Relaxed structures: SrSnS2

Films of SrSnS2 with (010) faces were cut to different thicknesses. Each has the bulk's composition, and bare surfaces. Indices refer to the conventional cell of the ordered crystal (P21/m). The in-plane lattice was held at the bulk's, and all atoms relaxed.

The (010) surface of SrSnS2 (P21/m), 4.1 Å film, relaxed in PBEsol:
8
Lattice="11.7703 -0.0006 0 -0.046 4.2014 0 0 0 15.0713" pbc="T T F"
Sn 10.01 3.164 6.523
S 7.301 3.15 6.563
Sr 4.376 3.15 6.705
S 1.552 3.138 6.92
S 10.172 1.063 8.151
Sr 7.348 1.05 8.366
Sn 1.714 1.036 8.548
S 4.424 1.051 8.508

The (010) surface of SrSnS2 (P21/m), 6.2 Å film, relaxed in PBEsol:
12
Lattice="11.7703 -0.0006 0 -0.046 4.2014 0 0 0 17.1426" pbc="T T F"
S 1.687 0.463 6.253
S 7.793 2.886 6.534
Sn 10.208 2.878 6.625
Sr 3.613 2.698 6.659
S 4.52 0.623 8.571
S 10.495 0.708 8.571
Sr 7.432 0.771 8.571
Sn 1.301 1.383 8.571
Sr 3.613 2.698 10.484
Sn 10.208 2.878 10.518
S 7.793 2.886 10.609
S 1.687 0.463 10.89

The (010) surface of SrSnS2 (P21/m), 8.3 Å film, relaxed in PBEsol:
16
Lattice="11.7703 -0.0006 0 -0.046 4.2014 0 0 0 19.2139" pbc="T T F"
Sn 9.483 3.157 5.798
S 7.006 3.147 6.412
Sr 4.154 3.145 6.819
S 1.276 3.165 6.766
S 10.042 1.055 7.37
Sn 0.776 1.058 8.278
Sr 7.346 1.054 8.413
S 4.324 1.046 8.656
S 7.401 3.155 10.557
Sr 4.378 3.147 10.801
Sn 10.949 3.143 10.935
S 1.682 3.146 11.844
S 10.448 1.035 12.448
Sr 7.57 1.055 12.395
S 4.718 1.054 12.802
Sn 2.242 1.044 13.416
